Relaxed structures: Ga4As3P

In Ga4As3P, one P atom in 4 was replaced by Si or S. All runs used one cell of 32 atoms, in which the atoms and the lattice relaxed.

Si substituting for P in Ga4As3P (P-43m), 1 in 4, relaxed in PBE (VASP):
{"group": "I-43m", "cell": {"a": 11.386}, "sites": [["As", "24g", 0.001, 0.2507, 0.2507], ["Ga", "8c", 0.1223, 0.1223, 0.1223], ["Ga", "24g", 0.122, 0.122, 0.6231], ["P", "6b", 0, 0, 0.5], ["Si", "2a", 0, 0, 0]]}

S substituting for P in Ga4As3P (P-43m), 1 in 4, relaxed in PBE (VASP):
{"group": "I-43m", "cell": {"a": 11.424}, "sites": [["As", "24g", 0.0014, 0.2505, 0.7495], ["Ga", "8c", 0.1272, 0.1272, 0.1272], ["Ga", "24g", 0.1219, 0.3777, 0.3777], ["P", "6b", 0, 0, 0.5], ["S", "2a", 0, 0, 0]]}
